Relaxed structures: ZnS

A uniaxial stress strained ZnS along [110]. Positive strain is tensile. The atoms and the rest of the lattice relaxed, so that the only stress is the imposed one.

ZnS (F-43m), -1% uniaxial strain along [110], relaxed in PBE (VASP):
{"group": "Imm2", "cell": {"a": 3.812, "b": 3.849, "c": 5.477}, "sites": [["S", "2b", 0, 0.5, 0.7508], ["Zn", "2a", 0, 0, 0.9992]]}

ZnS (F-43m), -1% uniaxial strain along [110], relaxed in PBE+D3(BJ) (GPAW):
{"group": "Imm2", "cell": {"a": 3.764, "b": 3.801, "c": 5.41}, "sites": [["S", "2b", 0, 0.5, 0.751], ["Zn", "2a", 0, 0, 0.999]]}

ZnS (F-43m), -1% uniaxial strain along [110], relaxed in r2SCAN+D3(BJ) (GPAW):
{"group": "Imm2", "cell": {"a": 3.744, "b": 3.78, "c": 5.381}, "sites": [["S", "2b", 0, 0.5, 0.7509], ["Zn", "2a", 0, 0, 0.9991]]}

ZnS (F-43m), -1% uniaxial strain along [110], relaxed in WC (SIESTA):
{"group": "Imm2", "cell": {"a": 3.775, "b": 3.812, "c": 5.427}, "sites": [["S", "2b", 0, 0.5, 0.751], ["Zn", "2a", 0, 0, 0.999]]}

ZnS (F-43m), -0.5% uniaxial strain along [110], relaxed in PBE (VASP):
{"group": "Imm2", "cell": {"a": 3.831, "b": 3.85, "c": 5.461}, "sites": [["S", "2b", 0, 0.5, 0.7504], ["Zn", "2a", 0, 0, 0.9996]]}

ZnS (F-43m), -0.5% uniaxial strain along [110], relaxed in PBE+D3(BJ) (GPAW):
{"group": "Imm2", "cell": {"a": 3.783, "b": 3.801, "c": 5.393}, "sites": [["S", "2b", 0, 0.5, 0.7505], ["Zn", "2a", 0, 0, 0.9995]]}

ZnS (F-43m), -0.5% uniaxial strain along [110], relaxed in r2SCAN+D3(BJ) (GPAW):
{"group": "Imm2", "cell": {"a": 3.762, "b": 3.781, "c": 5.364}, "sites": [["S", "2b", 0, 0.5, 0.7505], ["Zn", "2a", 0, 0, 0.9995]]}

ZnS (F-43m), -0.5% uniaxial strain along [110], relaxed in WC (SIESTA):
{"group": "Imm2", "cell": {"a": 3.794, "b": 3.811, "c": 5.41}, "sites": [["S", "2b", 0, 0.5, 0.7504], ["Zn", "2a", 0, 0, 0.9996]]}

ZnS (F-43m), +0.5% uniaxial strain along [110], relaxed in PBE (VASP):
{"group": "Imm2", "cell": {"a": 3.851, "b": 3.869, "c": 5.429}, "sites": [["S", "2b", 0, 0.5, 0.2496], ["Zn", "2a", 0, 0, 0.0004]]}

ZnS (F-43m), +0.5% uniaxial strain along [110], relaxed in PBE+D3(BJ) (GPAW):
{"group": "Imm2", "cell": {"a": 3.803, "b": 3.821, "c": 5.359}, "sites": [["S", "2b", 0, 0.5, 0.2495], ["Zn", "2a", 0, 0, 0.0005]]}

ZnS (F-43m), +0.5% uniaxial strain along [110], relaxed in r2SCAN+D3(BJ) (GPAW):
{"group": "Imm2", "cell": {"a": 3.782, "b": 3.8, "c": 5.33}, "sites": [["S", "2b", 0, 0.5, 0.2495], ["Zn", "2a", 0, 0, 0.0005]]}

ZnS (F-43m), +0.5% uniaxial strain along [110], relaxed in WC (SIESTA):
{"group": "Imm2", "cell": {"a": 3.814, "b": 3.832, "c": 5.372}, "sites": [["S", "2b", 0, 0.5, 0.2496], ["Zn", "2a", 0, 0, 0.0004]]}

ZnS (F-43m), +1% uniaxial strain along [110], relaxed in PBE (VASP):
{"group": "Imm2", "cell": {"a": 3.851, "b": 3.889, "c": 5.413}, "sites": [["S", "2b", 0, 0.5, 0.7508], ["Zn", "2a", 0, 0, 0.9992]]}

ZnS (F-43m), +1% uniaxial strain along [110], relaxed in PBE+D3(BJ) (GPAW):
{"group": "Imm2", "cell": {"a": 3.803, "b": 3.84, "c": 5.342}, "sites": [["S", "2b", 0, 0.5, 0.2491], ["Zn", "2a", 0, 0, 0.0009]]}

ZnS (F-43m), +1% uniaxial strain along [110], relaxed in r2SCAN+D3(BJ) (GPAW):
{"group": "Imm2", "cell": {"a": 3.783, "b": 3.819, "c": 5.313}, "sites": [["S", "2b", 0, 0.5, 0.2491], ["Zn", "2a", 0, 0, 0.0009]]}

ZnS (F-43m), +1% uniaxial strain along [110], other dimensions held, relaxed in PBE (VASP):
{"group": "Imm2", "cell": {"a": 3.85, "b": 3.889, "c": 5.445}, "sites": [["S", "2b", 0, 0.5, 0.7508], ["Zn", "2a", 0, 0, 0.9992]]}

ZnS (F-43m), +1% uniaxial strain along [110], other dimensions held, relaxed in PBE+D3(BJ) (GPAW):
{"group": "Imm2", "cell": {"a": 3.802, "b": 3.84, "c": 5.377}, "sites": [["S", "2b", 0, 0.5, 0.249], ["Zn", "2a", 0, 0, 0.001]]}

ZnS (F-43m), +1% uniaxial strain along [110], other dimensions held, relaxed in r2SCAN+D3(BJ) (GPAW):
{"group": "Imm2", "cell": {"a": 3.781, "b": 3.819, "c": 5.348}, "sites": [["S", "2b", 0, 0.5, 0.2491], ["Zn", "2a", 0, 0, 0.0009]]}

ZnS (F-43m), +1% uniaxial strain along [110], other dimensions held, relaxed in WC (SIESTA):
{"group": "Imm2", "cell": {"a": 3.813, "b": 3.851, "c": 5.393}, "sites": [["S", "2b", 0, 0.5, 0.2491], ["Zn", "2a", 0, 0, 0.0009]]}
